Relaxed structures: Nb5Si3

In Nb5Si3, every Nb atom was replaced by Ti, Mn, Hf or Ta. Each began in the structure of Nb5Si3, and the atoms and the lattice relaxed within its symmetry.

Mn5Si3 (P63/mcm), held on the lattice of Nb5Si3, spin-polarized, relaxed in PBEsol (GPAW):
{"group": "P6_3/mcm", "cell": {"a": 7.507, "c": 5.22}, "sites": [["Mn", "4d", "1/3", "2/3", 0], ["Mn", "6g", 0, 0.277, 0.25], ["Si", "6g", 0, 0.3853, 0.75]]}
